Relaxed structures: UNi5

In UNi5, one Ni atom in 20 (16-fold site) was replaced by Fe, Cu or Pd. All runs used one cell of 24 atoms, in which the atoms and the lattice relaxed.

UNi5 (F-43m), relaxed in LDA (our DFT code):
{"group": "F-43m", "cell": {"a": 6.608}, "sites": [["Ni", "4d", 0.25, 0.25, 0.75], ["Ni", "16e", 0.1241, 0.1241, 0.3759], ["U", "4a", 0, 0, 0]]}

UNi5 (F-43m), relaxed in MS1 (VASP) (doubtful: the cells may be in different spin or electronic states, so their differences needn't come from the stated change):
{"group": "F-43m", "cell": {"a": 6.642}, "sites": [["Ni", "4d", 0.25, 0.25, 0.75], ["Ni", "16e", 0.124, 0.124, 0.376], ["U", "4a", 0, 0, 0]]}

Fe substituting for Ni (16-fold site) in UNi5 (F-43m), 1 in 20, spin-polarized, relaxed in PBEsol (our DFT code) (doubtful):
{"group": "P-43m", "cell": {"a": 6.682}, "sites": [["Fe", "1b", 0.5, 0.5, 0.5], ["Ni", "3d", 0, 0, 0.5], ["Ni", "4e", 0.1259, 0.1259, 0.1259], ["Ni", "12i", 0.1267, 0.3743, 0.3743], ["U", "4e", 0.2493, 0.2493, 0.7507]]}

Fe substituting for Ni (16-fold site) in UNi5 (F-43m), 1 in 20, spin-polarized, relaxed in r2SCAN (our DFT code) (doubtful):
{"group": "P-43m", "cell": {"a": 6.74}, "sites": [["Fe", "1b", 0.5, 0.5, 0.5], ["Ni", "3d", 0, 0, 0.5], ["Ni", "4e", 0.1265, 0.1265, 0.1265], ["Ni", "12i", 0.1272, 0.3746, 0.3746], ["U", "4e", 0.2484, 0.2484, 0.7516]]}

Cu substituting for Ni (16-fold site) in UNi5 (F-43m), 1 in 20, spin-polarized, relaxed in PBEsol (our DFT code):
{"group": "P-43m", "cell": {"a": 6.683}, "sites": [["Cu", "1b", 0.5, 0.5, 0.5], ["Ni", "3d", 0, 0, 0.5], ["Ni", "4e", 0.1261, 0.1261, 0.1261], ["Ni", "12i", 0.1263, 0.3744, 0.3744], ["U", "4e", 0.2467, 0.2467, 0.7533]]}

Cu substituting for Ni (16-fold site) in UNi5 (F-43m), 1 in 20, spin-polarized, relaxed in r2SCAN (our DFT code) (doubtful: the cells may be in different spin or electronic states, so their differences needn't come from the stated change):
{"group": "P-43m", "cell": {"a": 6.716}, "sites": [["Cu", "1b", 0.5, 0.5, 0.5], ["Ni", "3d", 0, 0, 0.5], ["Ni", "4e", 0.1261, 0.1261, 0.1261], ["Ni", "12i", 0.1263, 0.3742, 0.3742], ["U", "4e", 0.2467, 0.2467, 0.7533]]}

Pd substituting for Ni (16-fold site) in UNi5 (F-43m), 1 in 20, spin-polarized, relaxed in PBEsol (our DFT code):
{"group": "P-43m", "cell": {"a": 6.697}, "sites": [["Ni", "3d", 0, 0, 0.5], ["Ni", "4e", 0.1257, 0.1257, 0.1257], ["Ni", "12i", 0.1237, 0.3732, 0.3732], ["Pd", "1b", 0.5, 0.5, 0.5], ["U", "4e", 0.2471, 0.2471, 0.7529]]}

Pd substituting for Ni (16-fold site) in UNi5 (F-43m), 1 in 20, spin-polarized, relaxed in LDA (our DFT code):
{"group": "P-43m", "cell": {"a": 6.634}, "sites": [["Ni", "3d", 0, 0, 0.5], ["Ni", "4e", 0.1257, 0.1257, 0.1257], ["Ni", "12i", 0.1237, 0.3731, 0.3731], ["Pd", "1b", 0.5, 0.5, 0.5], ["U", "4e", 0.247, 0.247, 0.753]]}

Pd substituting for Ni (16-fold site) in UNi5 (F-43m), 1 in 20, spin-polarized, relaxed in r2SCAN (our DFT code) (doubtful: the cells may be in different spin or electronic states, so their differences needn't come from the stated change):
{"group": "P-43m", "cell": {"a": 6.734}, "sites": [["Ni", "3d", 0, 0, 0.5], ["Ni", "4e", 0.1259, 0.1259, 0.1259], ["Ni", "12i", 0.1237, 0.3731, 0.3731], ["Pd", "1b", 0.5, 0.5, 0.5], ["U", "4e", 0.2469, 0.2469, 0.7531]]}

Pd substituting for Ni (16-fold site) in UNi5 (F-43m), 1 in 20, spin-polarized, relaxed in MS1 (VASP) (doubtful):
{"group": "P-43m", "cell": {"a": 6.677}, "sites": [["Ni", "3d", 0, 0, 0.5], ["Ni", "4e", 0.1256, 0.1256, 0.1256], ["Ni", "12i", 0.1229, 0.3724, 0.3724], ["Pd", "1b", 0.5, 0.5, 0.5], ["U", "4e", 0.2474, 0.2474, 0.7526]]}
